Computed properties of Ti5ZrN6 (P-3m1)

Ti5ZrN6 was derived from Hf5ZrN6 (P-3m1; itself made from HfN by substitution) by replacing Hf by Ti.

VASP relaxed the cell in PBE, with PBE PAW potentials (N, Ti_sv, Zr_sv), a 520 eV cutoff, Gaussian smearing of 0.1 eV. A copy was also relaxed with the machine-learned potential PET-OMat-S.

Computing times, on virtual CPUs of a shared server
Method | k-points | One run
PBE (VASP) | 11×11×2 | 3.7 min on 1 CPU
LAK (VASP) | 11×11×2 | 4.1 min on 2 CPUs
PET-OMat-S | n/a | under 1 s on 1 CPU
One run is the wall time to compute the 12-atom cell from scratch, at fixed geometry with those k-points, plus any analysis of its bands, orbitals and charges, which differs between methods.

The density of states is a broadened average over interpolated bands, and can be 20% or more from the value at the Fermi level itself.

Method | Formation energy (eV/atom) | Volume per atom (Å³) | Bulk modulus (GPa) | Density of states within 0.4 eV of E_F (states/eV per atom)
PBE | −1.712 | 10.02 | n/a | 0.42
PET-OMat-S | −1.761 | 10.03 | 265 | n/a

It has no band gap in PBE, and the states at the Fermi level are mainly Ti d.

At 0 K, PET-OMat-S finds no imaginary vibration in a supercell of 48 atoms.

The crystal is trigonal (P-3m1). Its primitive cell in POSCAR format:
Ti5ZrN6
1.0
3.0472 0 0
-1.5236 2.6389 0
0 0 14.9497
N Zr Ti
6 1 5
Direct
0.6667 0.3333 0.0813
0.3333 0.6667 0.9187
0 0 0.7562
0.6667 0.3333 0.5945
0.3333 0.6667 0.4055
0 0 0.2438
0 0 0.5
0.3333 0.6667 0.1627
0 0 0
0.6667 0.3333 0.8373
0.3333 0.6667 0.6744
0.6667 0.3333 0.3256